Relaxed structures: Cd8Se3Te5

The amount of I in Cd8Se3Te5 was varied, by putting it in place of one Te atom (site 1 of 5) in cells of 48 and 16 atoms. In each cell the atoms and the lattice relaxed.

Cd8Se3Te5 (P3m1), relaxed in r2SCAN (VASP):
{"group": "P3m1", "cell": {"a": 4.527, "c": 29.586}, "sites": [["Cd", "1a", 0, 0, 0.1261], ["Cd", "1a", 0, 0, 0.3873], ["Cd", "1a", 0, 0, 0.6181], ["Cd", "1a", 0, 0, 0.8646], ["Cd", "1c", "2/3", "1/3", 0.2567], ["Cd", "1c", "2/3", "1/3", 0.5026], ["Cd", "1c", "2/3", "1/3", 0.749], ["Cd", "1c", "2/3", "1/3", 0.9955], ["Se", "1a", 0, 0, 0.4773], ["Se", "1c", "2/3", "1/3", 0.5927], ["Se", "1c", "2/3", "1/3", 0.839], ["Te", "1a", 0, 0, 0.2219], ["Te", "1a", 0, 0, 0.7143], ["Te", "1a", 0, 0, 0.9608], ["Te", "1c", "2/3", "1/3", 0.0913], ["Te", "1c", "2/3", "1/3", 0.3525]]}

Cd8Se3Te5 (P3m1), relaxed in PBEsol (VASP):
{"group": "P3m1", "cell": {"a": 4.485, "c": 29.313}, "sites": [["Cd", "1a", 0, 0, 0.1262], ["Cd", "1a", 0, 0, 0.3871], ["Cd", "1a", 0, 0, 0.6182], ["Cd", "1a", 0, 0, 0.8647], ["Cd", "1c", "2/3", "1/3", 0.2567], ["Cd", "1c", "2/3", "1/3", 0.5025], ["Cd", "1c", "2/3", "1/3", 0.7491], ["Cd", "1c", "2/3", "1/3", 0.9957], ["Se", "1a", 0, 0, 0.4771], ["Se", "1c", "2/3", "1/3", 0.5928], ["Se", "1c", "2/3", "1/3", 0.8392], ["Te", "1a", 0, 0, 0.2219], ["Te", "1a", 0, 0, 0.7143], ["Te", "1a", 0, 0, 0.9609], ["Te", "1c", "2/3", "1/3", 0.0914], ["Te", "1c", "2/3", "1/3", 0.3524]]}

I substituting for Te (site 1 of 5) in Cd8Se3Te5 (P3m1), 6.67% I, relaxed in r2SCAN (VASP):
{"group": "P31m", "cell": {"a": 7.888, "c": 29.592}, "sites": [["Cd", "1a", 0, 0, 0.0187], ["Cd", "1a", 0, 0, 0.2517], ["Cd", "1a", 0, 0, 0.4965], ["Cd", "1a", 0, 0, 0.7402], ["Cd", "2b", "1/3", "2/3", 0.0066], ["Cd", "2b", "1/3", "2/3", 0.2527], ["Cd", "2b", "1/3", "2/3", 0.4964], ["Cd", "2b", "1/3", "2/3", 0.7406], ["Cd", "3c", 0, 0.6461, 0.8702], ["Cd", "3c", 0, 0.6652, 0.14], ["Cd", "3c", 0, 0.6663, 0.6104], ["Cd", "3c", 0, 0.6669, 0.3831], ["I", "1a", 0, 0, 0.9092], ["Se", "1a", 0, 0, 0.1603], ["Se", "1a", 0, 0, 0.4063], ["Se", "2b", "1/3", "2/3", 0.1615], ["Se", "2b", "1/3", "2/3", 0.4061], ["Se", "3c", 0, 0.6666, 0.5214], ["Te", "1a", 0, 0, 0.6457], ["Te", "2b", "1/3", "2/3", 0.6459], ["Te", "2b", "1/3", "2/3", 0.9094], ["Te", "3c", 0, 0.6602, 0.0407], ["Te", "3c", 0, 0.6674, 0.2856], ["Te", "3c", 0, 0.6676, 0.7762]]}

I substituting for Te (site 1 of 5) in Cd8Se3Te5 (P3m1), 6.67% I, relaxed in PBEsol (VASP):
{"group": "P31m", "cell": {"a": 7.813, "c": 29.299}, "sites": [["Cd", "1a", 0, 0, 0.0166], ["Cd", "1a", 0, 0, 0.2517], ["Cd", "1a", 0, 0, 0.4968], ["Cd", "1a", 0, 0, 0.7404], ["Cd", "2b", "1/3", "2/3", 0.0065], ["Cd", "2b", "1/3", "2/3", 0.2523], ["Cd", "2b", "1/3", "2/3", 0.4966], ["Cd", "2b", "1/3", "2/3", 0.741], ["Cd", "3c", 0, 0.6476, 0.8705], ["Cd", "3c", 0, 0.6657, 0.1395], ["Cd", "3c", 0, 0.6661, 0.6108], ["Cd", "3c", 0, 0.6668, 0.3829], ["I", "1a", 0, 0, 0.9093], ["Se", "1a", 0, 0, 0.1603], ["Se", "1a", 0, 0, 0.4063], ["Se", "2b", "1/3", "2/3", 0.1611], ["Se", "2b", "1/3", "2/3", 0.4061], ["Se", "3c", 0, 0.6666, 0.5215], ["Te", "1a", 0, 0, 0.6459], ["Te", "2b", "1/3", "2/3", 0.6463], ["Te", "2b", "1/3", "2/3", 0.9096], ["Te", "3c", 0, 0.6609, 0.0406], ["Te", "3c", 0, 0.6672, 0.2856], ["Te", "3c", 0, 0.6678, 0.7764]]}

I substituting for Te (site 1 of 5) in Cd8Se3Te5 (P3m1), 20% I, relaxed in r2SCAN (VASP):
16
Lattice="4.5226 0 0 -2.2613 3.9167 0 0 0 30.5539" pbc="T T T"
I 2.261 1.306 2.391
Cd 0 0 4.18
Te 0 0 7.103
Cd 2.261 1.306 8.188
Te 2.261 1.306 11.026
Cd 0 0 12.063
Se 0 0 14.726
Cd 2.261 1.306 15.474
Se 2.261 1.306 18.147
Cd 0 0 18.883
Te 0 0 21.745
Cd 2.261 1.306 22.764
Se 2.261 1.306 25.442
Cd 0 0 26.149
Te 0 0 29.044
Cd 2.261 1.306 30.02

I substituting for Te (site 1 of 5) in Cd8Se3Te5 (P3m1), 20% I, relaxed in PBEsol (VASP):
16
Lattice="4.4879 0 0 -2.2439 3.8866 0 0 0 30.1115" pbc="T T T"
I 2.244 1.296 2.437
Cd 0 0 4.088
Te 0 0 6.944
Cd 2.244 1.296 8.021
Te 2.244 1.296 10.819
Cd 0 0 11.854
Se 0 0 14.488
Cd 2.244 1.296 15.226
Se 2.244 1.296 17.882
Cd 0 0 18.612
Te 0 0 21.45
Cd 2.244 1.296 22.455
Se 2.244 1.296 25.118
Cd 0 0 25.788
Te 0 0 28.669
Cd 2.244 1.296 29.625
